Relaxed structures: PbSnSSe

In PbSnSSe, every Pb atom was replaced by Zn, Ge or Cd. Each began in the structure of PbSnSSe, and the atoms and the lattice relaxed within its symmetry.

PbSnSSe (R-3m), relaxed in HSE03:
{"group": "R-3m", "cell": {"a": 4.238, "c": 41.558}, "sites": [["Pb", "3a", 0, 0, 0], ["Pb", "3b", 0, 0, 0.5], ["S", "6c", 0, 0, 0.1252], ["Se", "6c", 0, 0, 0.3779], ["Sn", "6c", 0, 0, 0.2468]]}

ZnSnSSe (R-3m), unstable to distortion according to a learned potential, relaxed in PBEsol:
{"group": "R-3m", "cell": {"a": 3.884, "c": 38.283}, "sites": [["S", "6c", 0, 0, 0.1325], ["Se", "6c", 0, 0, 0.3704], ["Sn", "6c", 0, 0, 0.2465], ["Zn", "3a", 0, 0, 0], ["Zn", "3b", 0, 0, 0.5]]}

ZnSnSSe (R-3m), unstable to distortion according to a learned potential, relaxed in HSE03:
{"group": "R-3m", "cell": {"a": 3.936, "c": 38.763}, "sites": [["S", "6c", 0, 0, 0.1322], ["Se", "6c", 0, 0, 0.3706], ["Sn", "6c", 0, 0, 0.2467], ["Zn", "3a", 0, 0, 0], ["Zn", "3b", 0, 0, 0.5]]}

ZnSnSSe (R-3m), unstable to distortion according to a learned potential, relaxed in HSE06:
{"group": "R-3m", "cell": {"a": 3.932, "c": 38.759}, "sites": [["S", "6c", 0, 0, 0.1322], ["Se", "6c", 0, 0, 0.3706], ["Sn", "6c", 0, 0, 0.2467], ["Zn", "3a", 0, 0, 0], ["Zn", "3b", 0, 0, 0.5]]}

GeSnSSe (R-3m), unstable to distortion according to a learned potential, relaxed in PBEsol:
{"group": "R-3m", "cell": {"a": 3.988, "c": 39.272}, "sites": [["Ge", "3a", 0, 0, 0], ["Ge", "3b", 0, 0, 0.5], ["S", "6c", 0, 0, 0.1297], ["Se", "6c", 0, 0, 0.3735], ["Sn", "6c", 0, 0, 0.2464]]}

GeSnSSe (R-3m), unstable to distortion according to a learned potential, relaxed in HSE03:
{"group": "R-3m", "cell": {"a": 4.035, "c": 39.704}, "sites": [["Ge", "3a", 0, 0, 0], ["Ge", "3b", 0, 0, 0.5], ["S", "6c", 0, 0, 0.1294], ["Se", "6c", 0, 0, 0.3735], ["Sn", "6c", 0, 0, 0.2467]]}

GeSnSSe (R-3m), unstable to distortion according to a learned potential, relaxed in HSE06:
{"group": "R-3m", "cell": {"a": 4.033, "c": 39.693}, "sites": [["Ge", "3a", 0, 0, 0], ["Ge", "3b", 0, 0, 0.5], ["S", "6c", 0, 0, 0.1294], ["Se", "6c", 0, 0, 0.3735], ["Sn", "6c", 0, 0, 0.2467]]}

CdSnSSe (R-3m), unstable to distortion according to a learned potential, relaxed in r2SCAN:
{"group": "R-3m", "cell": {"a": 4.085, "c": 39.55}, "sites": [["Cd", "3a", 0, 0, 0], ["Cd", "3b", 0, 0, 0.5], ["S", "6c", 0, 0, 0.1294], ["Se", "6c", 0, 0, 0.3737], ["Sn", "6c", 0, 0, 0.2467]]}

CdSnSSe (R-3m), unstable to distortion according to a learned potential, relaxed in PBEsol:
{"group": "R-3m", "cell": {"a": 4.049, "c": 38.918}, "sites": [["Cd", "3a", 0, 0, 0], ["Cd", "3b", 0, 0, 0.5], ["S", "6c", 0, 0, 0.1295], ["Se", "6c", 0, 0, 0.3736], ["Sn", "6c", 0, 0, 0.2465]]}

CdSnSSe (R-3m), unstable to distortion according to a learned potential, relaxed in HSE03:
{"group": "R-3m", "cell": {"a": 4.09, "c": 39.539}, "sites": [["Cd", "3a", 0, 0, 0], ["Cd", "3b", 0, 0, 0.5], ["S", "6c", 0, 0, 0.1293], ["Se", "6c", 0, 0, 0.3737], ["Sn", "6c", 0, 0, 0.2466]]}

CdSnSSe (R-3m), unstable to distortion according to a learned potential, relaxed in HSE06:
{"group": "R-3m", "cell": {"a": 4.086, "c": 39.512}, "sites": [["Cd", "3a", 0, 0, 0], ["Cd", "3b", 0, 0, 0.5], ["S", "6c", 0, 0, 0.1294], ["Se", "6c", 0, 0, 0.3736], ["Sn", "6c", 0, 0, 0.2467]]}

CdSnSSe (R-3m), held on the lattice of PbSnSSe, relaxed in r2SCAN:
{"group": "R-3m", "cell": {"a": 4.239, "c": 41.559}, "sites": [["Cd", "3a", 0, 0, 0], ["Cd", "3b", 0, 0, 0.5], ["S", "6c", 0, 0, 0.1294], ["Se", "6c", 0, 0, 0.3734], ["Sn", "6c", 0, 0, 0.2469]]}

CdSnSSe (R-3m), held on the lattice of PbSnSSe, relaxed in PBEsol:
{"group": "R-3m", "cell": {"a": 4.187, "c": 41.041}, "sites": [["Cd", "3a", 0, 0, 0], ["Cd", "3b", 0, 0, 0.5], ["S", "6c", 0, 0, 0.1295], ["Se", "6c", 0, 0, 0.3734], ["Sn", "6c", 0, 0, 0.2467]]}

CdSnSSe (R-3m), held on the lattice of PbSnSSe, relaxed in HSE03:
{"group": "R-3m", "cell": {"a": 4.239, "c": 41.548}, "sites": [["Cd", "3a", 0, 0, 0], ["Cd", "3b", 0, 0, 0.5], ["S", "6c", 0, 0, 0.1293], ["Se", "6c", 0, 0, 0.3735], ["Sn", "6c", 0, 0, 0.2469]]}

CdSnSSe (R-3m), held on the lattice of PbSnSSe, relaxed in HSE06:
{"group": "R-3m", "cell": {"a": 4.237, "c": 41.526}, "sites": [["Cd", "3a", 0, 0, 0], ["Cd", "3b", 0, 0, 0.5], ["S", "6c", 0, 0, 0.1293], ["Se", "6c", 0, 0, 0.3735], ["Sn", "6c", 0, 0, 0.2469]]}
